Relaxed structures: GeSe2

In GeSe2, one Se atom in 24 was replaced by Cl, Te or Bi. All runs used one cell of 36 atoms, in which the atoms and the lattice relaxed.

GeSe2 (C2/m), relaxed in r2SCAN+D3(BJ):
{"group": "C2/m", "cell": {"a": 11.107, "b": 6.133, "c": 6.213, "beta": 123.98}, "sites": [["Ge", "4g", 0, 0.25, 0], ["Se", "4i", 0.1301, 0.5, 0.3473], ["Se", "4i", 0.1308, 0, 0.9142]]}

GeSe2 (C2/m), relaxed in rVV10:
{"group": "C2/m", "cell": {"a": 11.088, "b": 6.24, "c": 6.085, "beta": 123.26}, "sites": [["Ge", "4g", 0, 0.25, 0], ["Se", "4i", 0.1329, 0.5, 0.3613], ["Se", "4i", 0.1336, 0, 0.9058]]}

GeSe2 (C2/m), relaxed in r2SCAN+rVV10:
{"group": "C2/m", "cell": {"a": 11.035, "b": 6.134, "c": 6.24, "beta": 124.38}, "sites": [["Ge", "4g", 0, 0.25, 0], ["Se", "4i", 0.1312, 0.5, 0.3485], ["Se", "4i", 0.132, 0, 0.9153]]}

GeSe2 (C2/m), relaxed in HSE06+D3(BJ):
{"group": "C2/m", "cell": {"a": 10.848, "b": 6.079, "c": 5.96, "beta": 123.23}, "sites": [["Ge", "4g", 0, 0.25, 0], ["Se", "4i", 0.1316, 0, 0.3582], ["Se", "4i", 0.1321, 0.5, 0.9055]]}

Cl substituting for Se in GeSe2 (C2/m), 1 in 24, relaxed in r2SCAN+D3(BJ):
36
Lattice="3.105 4.5745 -9.2029 3.105 4.5745 9.2029 6.1909 -9.1354 0" pbc="T T T"
Ge 9.172 -4.664 -7.724
Ge 6.214 0.013 -7.672
Se 7.555 -1.199 -6.135
Se 4.859 1.211 -6.135
Cl 4.327 5.765 -6.135
Ge 6.214 0.013 -4.598
Ge 9.173 -4.664 -4.547
Se 4.863 -1.184 -3.065
Se 1.385 1.212 -3.111
Se 7.574 1.213 -3.071
Se 4.492 3.387 -3.072
Se 7.957 -3.315 -3.033
Se 11.072 -1.177 -3.025
Ge 6.219 0.018 -1.534
Ge 3.158 4.611 -1.524
Se 7.967 -5.752 -0.042
Se 4.468 -3.361 0.004
Se 1.387 -1.188 0.005
Se 7.561 -1.19 0.005
Se 4.868 1.231 -0.011
Se 11.062 1.259 -0.035
Se 7.968 3.39 -0.003
Se 4.49 5.786 0.043
Ge 6.205 0.022 1.533
Ge 3.105 4.553 1.532
Se 7.963 -3.356 3.068
Se 10.937 -1.268 3.068
Se 4.841 -1.168 3.068
Se 7.559 1.219 3.068
Se 4.4 3.297 3.068
Ge 6.205 0.022 4.602
Ge 3.105 4.553 4.603
Se 7.561 -1.19 6.13
Se 4.868 1.231 6.146
Ge 6.22 0.018 7.669
Ge 3.158 4.611 7.659

Cl substituting for Se in GeSe2 (C2/m), 1 in 24, relaxed in rVV10:
36
Lattice="3.0206 4.6367 -9.3511 3.0206 4.6367 9.3511 6.0161 -9.2551 0" pbc="T T T"
Ge 8.896 -4.737 -7.855
Ge 6.04 0.015 -7.795
Se 7.42 -1.238 -6.234
Se 4.638 1.247 -6.234
Ge 6.04 0.015 -4.674
Ge 8.896 -4.737 -4.613
Se 1.441 1.24 -3.164
Se 7.671 -3.307 -3.085
Se 4.664 -1.234 -3.112
Se 7.434 1.263 -3.125
Se 4.452 3.393 -3.138
Se 10.693 -1.192 -3.047
Ge 6.051 0.021 -1.559
Ge 3.093 4.684 -1.562
Se 7.672 -5.829 -0.07
Se 4.414 -3.373 0.007
Se 1.431 -1.244 0.021
Se 7.428 -1.226 0.007
Se 4.654 1.275 -0.02
Se 10.691 1.329 -0.032
Se 7.685 3.403 -0.005
Se 4.462 5.877 0.047
Ge 6.023 0.026 1.556
Ge 3.023 4.607 1.55
Se 7.693 -3.354 3.117
Se 10.519 -1.298 3.117
Se 4.616 -1.197 3.117
Cl 1.254 1.195 3.117
Se 7.411 1.265 3.117
Se 4.339 3.304 3.117
Ge 6.023 0.026 4.678
Ge 3.023 4.607 4.684
Se 7.428 -1.226 6.227
Se 4.654 1.275 6.254
Ge 6.051 0.021 7.793
Ge 3.093 4.684 7.796

Cl substituting for Se in GeSe2 (C2/m), 1 in 24, relaxed in HSE06+D3(BJ):
36
Lattice="2.9449 4.563 -9.0952 2.9449 4.563 9.0952 5.8868 -9.1227 0" pbc="T T T"
Ge 8.707 -4.682 -7.636
Ge 5.904 0.004 -7.584
Se 7.25 -1.206 -6.063
Se 4.538 1.19 -6.063
Cl 4.157 5.693 -6.063
Ge 8.707 -4.682 -4.491
Ge 5.904 0.004 -4.543
Se 1.387 1.217 -3.075
Se 7.501 -3.301 -3.022
Se 4.569 -1.211 -3.023
Se 10.446 -1.176 -2.965
Se 7.251 1.228 -3.038
Se 4.346 3.374 -3.049
Ge 5.912 0.016 -1.515
Ge 3.007 4.611 -1.519
Se 7.501 -5.739 -0.067
Se 4.306 -3.336 0.006
Se 1.401 -1.189 0.017
Se 7.256 -1.186 0.012
Se 4.551 1.228 -0.015
Se 10.446 1.262 -0.01
Se 7.514 3.352 -0.009
Se 4.332 5.78 0.043
Ge 5.887 0.022 1.515
Ge 2.934 4.546 1.509
Se 7.493 -3.344 3.032
Se 10.319 -1.297 3.032
Se 4.52 -1.17 3.032
Se 7.236 1.23 3.032
Se 4.211 3.274 3.032
Ge 5.887 0.022 4.548
Ge 2.934 4.546 4.554
Se 7.256 -1.186 6.052
Se 4.551 1.228 6.079
Ge 5.912 0.016 7.578
Ge 3.007 4.611 7.583

Te substituting for Se in GeSe2 (C2/m), 1 in 24, relaxed in r2SCAN+D3(BJ):
36
Lattice="3.1381 4.6195 -9.2299 3.1381 4.6195 9.2299 6.2295 -9.2066 0" pbc="T T T"
Ge 6.251 0.026 -7.692
Ge 3.13 4.607 -7.73
Se 7.59 -1.18 -6.153
Se 4.92 1.244 -6.153
Ge 6.251 0.026 -4.614
Ge 3.13 4.607 -4.577
Se 11.141 -1.172 -3.16
Se 4.893 -1.172 -3.083
Se 7.598 1.215 -3.07
Se 7.976 -3.431 -3.041
Se 1.336 1.201 -3.036
Se 4.417 3.34 -3.029
Ge 9.323 -4.629 -1.511
Ge 6.244 0.015 -1.539
Se 4.46 -3.405 -0.007
Se 1.279 -1.28 -0.047
Se 7.592 -1.197 -0.012
Se 4.913 1.217 0.013
Se 11.114 1.189 -0.035
Se 8.031 3.448 0.006
Se 4.474 5.821 -0.041
Se 8.003 -5.791 0.084
Ge 9.392 -4.541 1.546
Ge 6.267 0.008 1.539
Se 8.052 -3.329 3.077
Se 4.938 -1.209 3.077
Se 11.152 -1.136 3.077
Se 7.617 1.205 3.077
Te 1.554 1.292 3.077
Se 4.563 3.518 3.077
Ge 9.392 -4.541 4.607
Ge 6.267 0.008 4.614
Se 4.913 1.217 6.14
Se 7.592 -1.197 6.165
Ge 9.323 -4.629 7.665
Ge 6.244 0.015 7.692

Te substituting for Se in GeSe2 (C2/m), 1 in 24, relaxed in rVV10:
36
Lattice="3.0647 4.649 -9.386 3.0647 4.649 9.386 6.0934 -9.2718 0" pbc="T T T"
Ge 9.141 -4.629 -7.858
Ge 6.11 0.025 -7.823
Se 7.496 -1.21 -6.257
Se 4.745 1.283 -6.257
Ge 9.141 -4.629 -4.656
Ge 6.11 0.025 -4.692
Se 10.823 -1.216 -3.237
Se 7.719 -3.432 -3.086
Se 4.706 -1.211 -3.143
Se 1.383 1.232 -3.07
Se 7.494 1.242 -3.114
Se 4.378 3.337 -3.086
Ge 6.094 0.004 -1.565
Ge 9.105 -4.674 -1.536
Se 4.447 5.881 -0.059
Se 4.429 -3.407 -0.015
Se 1.314 -1.312 -0.043
Se 7.487 -1.242 -0.015
Se 4.727 1.241 0.015
Se 10.783 1.217 -0.043
Se 7.771 3.438 0.014
Se 7.758 -5.865 0.109
Ge 6.129 0.001 1.565
Ge 3.107 4.707 1.572
Se 7.817 -3.321 3.129
Se 4.767 -1.256 3.129
Se 10.823 -1.175 3.129
Se 7.515 1.239 3.129
Te 1.588 1.344 3.129
Se 4.55 3.525 3.129
Ge 6.129 0.001 4.693
Ge 3.107 4.707 4.686
Se 4.727 1.241 6.242
Se 7.487 -1.242 6.272
Ge 9.105 -4.674 7.794
Ge 6.094 0.004 7.822

Te substituting for Se in GeSe2 (C2/m), 1 in 24, relaxed in HSE06+D3(BJ):
36
Lattice="2.9999 4.5505 -9.1408 2.9999 4.5505 9.1408 5.9718 -9.0804 0" pbc="T T T"
Ge 8.966 -4.532 -7.654
Ge 5.978 0.017 -7.618
Se 7.324 -1.181 -6.094
Se 4.65 1.234 -6.094
Ge 5.978 0.017 -4.57
Ge 8.966 -4.532 -4.534
Se 4.615 -1.178 -3.057
Se 10.62 -1.184 -3.132
Se 7.577 -3.375 -3.01
Se 1.345 1.204 -3.004
Se 7.325 1.201 -3.036
Se 4.3 3.298 -3.005
Ge 8.934 -4.567 -1.498
Ge 5.967 0 -1.524
Se 4.325 -3.35 -0.011
Se 1.3 -1.252 -0.042
Se 7.323 -1.203 -0.012
Se 4.63 1.192 0.014
Se 10.577 1.175 -0.037
Se 7.615 3.372 0.01
Se 4.345 5.755 -0.043
Se 7.62 -5.734 0.085
Ge 5.992 -0.008 1.524
Ge 3.035 4.6 1.532
Se 7.655 -3.283 3.047
Se 4.67 -1.232 3.047
Se 10.636 -1.156 3.047
Se 7.332 1.199 3.047
Te 1.535 1.319 3.047
Se 4.446 3.464 3.047
Ge 5.992 -0.008 4.57
Ge 3.035 4.6 4.562
Se 7.323 -1.203 6.106
Se 4.63 1.192 6.08
Ge 8.934 -4.567 7.592
Ge 5.967 0 7.617

Bi substituting for Se in GeSe2 (C2/m), 1 in 24, relaxed in r2SCAN+D3(BJ):
36
Lattice="2.9386 5.0434 -9.2051 2.9386 5.0434 9.2051 5.5257 -9.858 0" pbc="T T T"
Ge 5.801 -0.134 -7.694
Ge 3.194 4.961 -7.721
Se 7.429 -6.13 -6.137
Se 7.056 -1.463 -6.137
Se 4.638 1.206 -6.137
Ge 5.801 -0.134 -4.58
Ge 3.194 4.961 -4.552
Se 7.214 -3.68 -3.131
Se 4.328 -1.287 -3.114
Se 7.021 1.126 -3.001
Se 1.288 1.441 -2.984
Se 4.302 3.64 -2.869
Ge 5.55 -0.005 -1.532
Ge 2.975 5.046 -1.51
Se 1.363 -1.404 -0.2
Se 4.271 1.484 -0.159
Se 4.083 -3.917 -0.068
Se 4.227 6.485 -0.084
Se 7.266 3.757 0.046
Se 7.19 -5.939 0.136
Se 6.73 -1.229 0.131
Se 10.153 1.363 0.062
Ge 8.478 -4.524 1.529
Ge 5.472 0.258 1.491
Se 7.142 -3.285 3.068
Se 3.763 -0.746 3.068
Bi 2.037 1.397 3.068
Se 6.874 1.367 3.068
Se 4.346 4.186 3.068
Ge 8.478 -4.524 4.608
Ge 5.472 0.258 4.646
Se 7.19 -5.939 6.001
Se 6.73 -1.229 6.005
Se 4.271 1.484 6.295
Ge 2.975 5.046 7.647
Ge 5.55 -0.005 7.669

Bi substituting for Se in GeSe2 (C2/m), 1 in 24, relaxed in rVV10:
36
Lattice="2.8877 4.9973 -9.374 2.8877 4.9973 9.374 5.4962 -9.8064 0" pbc="T T T"
Ge 3.079 4.874 -7.858
Ge 5.839 -0.127 -7.845
Se 7.119 -1.529 -6.249
Se 4.63 1.229 -6.249
Ge 5.839 -0.127 -4.653
Ge 3.079 4.874 -4.64
Se 9.926 -1.06 -3.297
Se 7.017 -3.699 -3.183
Se 4.287 -1.301 -3.188
Se 7.044 1.203 -3.028
Se 1.263 1.433 -3.024
Se 4.256 3.527 -2.912
Ge 5.537 -0.001 -1.55
Ge 8.35 -4.863 -1.54
Se 1.369 -1.47 -0.212
Se 4.193 1.531 -0.184
Se 4.156 -3.794 -0.097
Se 4.15 6.431 -0.101
Se 9.904 1.298 0.059
Se 7.175 3.696 0.063
Se 7.038 -6.057 0.172
Se 6.741 -1.247 0.178
Ge 5.449 0.308 1.52
Ge 8.342 -4.543 1.558
Se 6.958 -3.262 3.125
Se 10.162 -1.245 3.125
Se 3.723 -0.726 3.125
Bi 1.94 1.487 3.125
Se 6.898 1.451 3.125
Se 4.312 4.106 3.125
Ge 8.342 -4.543 4.691
Ge 5.449 0.308 4.73
Se 6.741 -1.247 6.072
Se 4.193 1.531 6.433
Ge 8.35 -4.863 7.789
Ge 5.537 -0.001 7.8

Bi substituting for Se in GeSe2 (C2/m), 1 in 24, relaxed in r2SCAN+rVV10:
36
Lattice="2.9494 4.9941 -9.2036 2.9494 4.9941 9.2036 5.5373 -9.7565 0" pbc="T T T"
Ge 5.822 -0.139 -7.694
Ge 3.205 4.917 -7.718
Se 7.44 -6.067 -6.136
Se 7.083 -1.468 -6.136
Se 4.652 1.197 -6.136
Ge 5.822 -0.139 -4.578
Ge 3.205 4.917 -4.553
Se 7.232 -3.627 -3.129
Se 4.336 -1.283 -3.114
Se 7.047 1.119 -2.997
Se 1.299 1.437 -2.983
Se 4.319 3.594 -2.87
Ge 5.564 -0.005 -1.531
Ge 2.986 4.998 -1.51
Se 1.369 -1.4 -0.198
Se 4.279 1.483 -0.158
Se 4.098 -3.875 -0.071
Se 4.249 6.431 -0.085
Se 7.285 3.711 0.046
Se 7.204 -5.881 0.136
Se 6.749 -1.225 0.136
Se 10.181 1.367 0.061
Ge 8.503 -4.471 1.529
Ge 5.484 0.26 1.491
Se 7.16 -3.235 3.068
Se 3.773 -0.738 3.068
Bi 2.037 1.407 3.068
Se 6.896 1.361 3.068
Se 4.365 4.137 3.068
Ge 8.503 -4.471 4.607
Ge 5.484 0.26 4.644
Se 7.204 -5.881 5.999
Se 6.749 -1.225 6
Se 4.279 1.483 6.294
Ge 2.986 4.998 7.646
Ge 5.564 -0.005 7.667

Bi substituting for Se in GeSe2 (C2/m), 1 in 24, relaxed in HSE06+D3(BJ) (doubtful: it relaxed to a cell whose proportions differ from the given one's by over 8%):
36
Lattice="2.6944 5.1217 -9.0845 2.6944 5.1217 9.0845 5.1701 -10.0714 0" pbc="T T T"
Ge 5.48 -0.089 -7.599
Ge 2.825 5.002 -7.615
Se 6.711 -1.458 -6.056
Se 4.348 1.272 -6.056
Ge 5.48 -0.089 -4.513
Ge 2.825 5.002 -4.498
Se 9.299 -1.117 -3.161
Se 6.547 -3.828 -3.06
Se 4.01 -1.286 -3.09
Se 6.615 1.238 -2.935
Se 1.188 1.407 -2.948
Se 3.997 3.687 -2.872
Ge 5.198 0.004 -1.505
Ge 2.669 5.06 -1.492
Se 1.303 -1.434 -0.157
Se 3.92 -3.884 -0.093
Se 3.923 1.492 -0.144
Se 3.882 6.528 -0.08
Se 9.241 1.294 0.032
Se 6.604 -6.239 0.133
Se 6.705 3.836 0.062
Se 6.339 -1.256 0.155
Ge 7.802 -4.738 1.509
Ge 5.14 0.281 1.471
Se 6.469 -3.478 3.028
Se 9.454 -1.256 3.028
Se 3.502 -0.732 3.028
Bi 1.807 1.449 3.028
Se 6.489 1.454 3.028
Se 4.042 4.205 3.028
Ge 7.802 -4.738 4.547
Ge 5.14 0.281 4.585
Se 6.339 -1.256 5.901
Se 3.923 1.492 6.2
Ge 2.669 5.06 7.549
Ge 5.198 0.004 7.561
